Relaxed structures: Y3PdAl5

In Y3PdAl5, every Pd atom was replaced by Cu or Ag. Each began in the structure of Y3PdAl5, and the atoms and the lattice relaxed within its symmetry.

Y3PdAl5 (P-62m), relaxed in LDA (GPAW):
{"group": "P-62m", "cell": {"a": 6.896, "c": 4.285}, "sites": [["Al", "2d", "1/3", "2/3", 0.5], ["Al", "3g", 0, 0.2339, 0.5], ["Pd", "1a", 0, 0, 0], ["Y", "3f", 0, 0.5859, 0]]}

Y3PdAl5 (P-62m), relaxed in rSCAN (VASP):
{"group": "P-62m", "cell": {"a": 6.987, "c": 4.377}, "sites": [["Al", "2d", "1/3", "2/3", 0.5], ["Al", "3g", 0, 0.2334, 0.5], ["Pd", "1a", 0, 0, 0], ["Y", "3f", 0, 0.5848, 0]]}

Y3PdAl5 (P-62m), relaxed in SCAN+rVV10 (VASP):
{"group": "P-62m", "cell": {"a": 6.975, "c": 4.343}, "sites": [["Al", "2d", "1/3", "2/3", 0.5], ["Al", "3g", 0, 0.2335, 0.5], ["Pd", "1a", 0, 0, 0], ["Y", "3f", 0, 0.5852, 0]]}

Y3CuAl5 (P-62m), relaxed in LDA (GPAW):
{"group": "P-62m", "cell": {"a": 6.889, "c": 4.217}, "sites": [["Al", "2d", "1/3", "2/3", 0.5], ["Al", "3g", 0, 0.2345, 0.5], ["Cu", "1a", 0, 0, 0], ["Y", "3f", 0, 0.5923, 0]]}

Y3CuAl5 (P-62m), relaxed in rSCAN (VASP):
{"group": "P-62m", "cell": {"a": 6.98, "c": 4.314}, "sites": [["Al", "2d", "1/3", "2/3", 0.5], ["Al", "3g", 0, 0.2343, 0.5], ["Cu", "1a", 0, 0, 0], ["Y", "3f", 0, 0.5908, 0]]}

Y3CuAl5 (P-62m), relaxed in SCAN+rVV10 (VASP):
{"group": "P-62m", "cell": {"a": 6.972, "c": 4.283}, "sites": [["Al", "2d", "1/3", "2/3", 0.5], ["Al", "3g", 0, 0.2354, 0.5], ["Cu", "1a", 0, 0, 0], ["Y", "3f", 0, 0.5917, 0]]}

Y3AgAl5 (P-62m), relaxed in PBEsol (our DFT code):
{"group": "P-62m", "cell": {"a": 6.992, "c": 4.362}, "sites": [["Ag", "1a", 0, 0, 0], ["Al", "2d", "1/3", "2/3", 0.5], ["Al", "3g", 0, 0.2406, 0.5], ["Y", "3f", 0, 0.5794, 0]]}

Y3AgAl5 (P-62m), relaxed in LDA (GPAW):
{"group": "P-62m", "cell": {"a": 6.929, "c": 4.314}, "sites": [["Ag", "1a", 0, 0, 0], ["Al", "2d", "1/3", "2/3", 0.5], ["Al", "3g", 0, 0.2407, 0.5], ["Y", "3f", 0, 0.5801, 0]]}

Y3AgAl5 (P-62m), relaxed in rSCAN (VASP):
{"group": "P-62m", "cell": {"a": 7.026, "c": 4.41}, "sites": [["Ag", "1a", 0, 0, 0], ["Al", "2d", "1/3", "2/3", 0.5], ["Al", "3g", 0, 0.2409, 0.5], ["Y", "3f", 0, 0.5793, 0]]}

Y3AgAl5 (P-62m), relaxed in SCAN+rVV10 (VASP):
{"group": "P-62m", "cell": {"a": 7.011, "c": 4.374}, "sites": [["Ag", "1a", 0, 0, 0], ["Al", "2d", "1/3", "2/3", 0.5], ["Al", "3g", 0, 0.2409, 0.5], ["Y", "3f", 0, 0.58, 0]]}
